Relaxed structures: Cd2HgTe3

The Hg and Cd atoms of Cd2HgTe3 were arranged in different patterns on the sites that they share. All patterns used one cell of 12 atoms with 6 of these sites, and the atoms and the lattice relaxed.

Cd2HgTe3 (F222), relaxed in PBE (VASP):
{"group": "F222", "cell": {"a": 6.633, "b": 6.636, "c": 19.873}, "sites": [["Cd", "8g", 0, 0, 0.3331], ["Hg", "4a", 0, 0, 0], ["Te", "4c", 0.25, 0.25, 0.25], ["Te", "8h", 0.25, 0.25, 0.5839]]}

Cd2HgTe3 (C222), relaxed in PBE (VASP):
{"group": "C222", "cell": {"a": 6.632, "b": 19.892, "c": 6.631}, "sites": [["Cd", "2a", 0, 0, 0], ["Cd", "2c", 0, 0.5, 0.5], ["Cd", "4h", 0, 0.1665, 0.5], ["Hg", "4g", 0, 0.3334, 0], ["Te", "4k", 0.25, 0.25, 0.7485], ["Te", "8l", 0.2491, 0.083, 0.2509]]}

Cd2HgTe3 (C2221), relaxed in PBE (VASP):
{"group": "C222_1", "cell": {"a": 6.628, "b": 19.893, "c": 6.634}, "sites": [["Cd", "4b", 0, 0.25, 0.25], ["Cd", "4b", 0, 0.4166, 0.75], ["Hg", "4b", 0, 0.0835, 0.75], ["Te", "4a", 0.2486, 0.5, 0], ["Te", "8c", 0.2491, 0.333, 0.5009]]}
